Relaxed structures: Sr3Au2Ge2

Films of Sr3Au2Ge2 with (001) faces were cut to different thicknesses. Each has the bulk's composition, and bare surfaces. Indices refer to the conventional cell of the ordered crystal (C2/m). The in-plane lattice was held at the bulk's, and all atoms relaxed.

Sr3Au2Ge2 (C2/m), relaxed in PBEsol (GPAW):
{"group": "C2/m", "cell": {"a": 11.29, "b": 4.658, "c": 7.706, "beta": 109.95}, "sites": [["Au", "4i", 0.1809, 0.5, 0.9195], ["Ge", "4i", 0.0324, 0.5, 0.3568], ["Sr", "2a", 0, 0, 0], ["Sr", "4i", 0.1789, 0, 0.643]]}

The (001) surface of Sr3Au2Ge2 (C2/m), 7.2 Å film, relaxed in r2SCAN (VASP):
7
Lattice="4.7098 0 0 -2.3549 5.6754 0 0 0 18.1696" pbc="T T F"
Sr 2.355 5.116 6.371
Ge 2.355 1.774 6.577
Au 2.355 0.275 8.502
Sr 0 2.666 9.085
Au 2.355 5.057 9.667
Ge 2.355 3.559 11.592
Sr 2.355 0.216 11.799

The (001) surface of Sr3Au2Ge2 (C2/m), 7.2 Å film, relaxed in PBEsol (GPAW):
7
Lattice="4.6583 0 0 -2.3292 5.6456 0 0 0 18.1696" pbc="T T F"
Sr 2.329 5.096 6.41
Ge 2.329 1.801 6.578
Au 2.329 0.286 8.505
Sr 0 2.652 9.085
Au 2.329 5.018 9.665
Ge 2.329 3.503 11.592
Sr 2.329 0.208 11.76

The (001) surface of Sr3Au2Ge2 (C2/m), 14.5 Å film, relaxed in r2SCAN (VASP):
14
Lattice="4.7098 0 0 -2.3549 5.6754 0 0 0 25.4129" pbc="T T F"
Sr 2.355 5.174 6.319
Ge 2.355 1.909 6.584
Au 2.355 0.208 8.383
Sr 0 2.534 9.009
Au 2.355 4.793 9.569
Sr 0 5.63 11.595
Ge 2.355 3.257 11.703
Ge 2.355 4.742 13.71
Sr 0 2.368 13.818
Au 2.355 3.206 15.844
Sr 0 5.465 16.404
Au 0 2.115 17.03
Ge 0 0.414 18.828
Sr 2.355 2.824 19.094

The (001) surface of Sr3Au2Ge2 (C2/m), 14.5 Å film, relaxed in PBEsol (GPAW):
14
Lattice="4.6583 0 0 -2.3292 5.6456 0 0 0 25.4129" pbc="T T F"
Sr 2.329 5.176 6.386
Ge 2.329 1.958 6.643
Au 2.329 0.219 8.419
Sr 0 2.524 9.068
Au 2.329 4.759 9.588
Sr 0 5.61 11.602
Ge 2.329 3.229 11.705
Ge 2.329 4.727 13.708
Sr 0 2.347 13.811
Au 2.329 3.198 15.825
Sr 0 5.433 16.345
Au 0 2.092 16.994
Ge 0 0.353 18.77
Sr 2.329 2.78 19.027

The (001) surface of Sr3Au2Ge2 (C2/m), 21.7 Å film, relaxed in r2SCAN (VASP):
21
Lattice="4.7098 0 0 -2.3549 5.6754 0 0 0 32.6562" pbc="T T F"
Sr 2.355 5.151 6.278
Ge 2.355 1.887 6.528
Au 2.355 0.192 8.336
Sr 0 2.518 8.96
Au 2.355 4.771 9.531
Sr 0 5.594 11.56
Ge 2.355 3.226 11.652
Sr 0 2.317 13.728
Ge 2.355 4.722 13.685
Au 2.355 3.06 15.729
Sr 0 5.332 16.328
Au 0 1.929 16.928
Sr 2.355 2.672 18.928
Ge 0 0.267 18.971
Ge 0 1.763 21.004
Sr 0 5.071 21.096
Au 0 0.219 23.125
Sr 2.355 2.471 23.697
Au 0 4.797 24.32
Ge 0 3.102 26.129
Sr 2.355 5.514 26.378

The (001) surface of Sr3Au2Ge2 (C2/m), 21.7 Å film, relaxed in PBEsol (GPAW):
21
Lattice="4.6583 0 0 -2.3292 5.6456 0 0 0 32.6562" pbc="T T F"
Sr 2.329 5.178 6.382
Ge 2.329 1.961 6.642
Au 2.329 0.218 8.416
Sr 0 2.522 9.061
Au 2.329 4.752 9.585
Sr 0 5.583 11.606
Ge 2.329 3.213 11.691
Ge 2.329 4.712 13.722
Sr 0 2.299 13.753
Au 2.329 3.047 15.735
Sr 0 5.304 16.328
Au 0 1.916 16.921
Ge 0 0.251 18.934
Sr 2.329 2.663 18.904
Ge 0 1.75 20.965
Sr 0 5.025 21.05
Au 0 0.211 23.072
Sr 2.329 2.441 23.596
Au 0 4.744 24.24
Ge 0 3.002 26.014
Sr 2.329 5.43 26.274
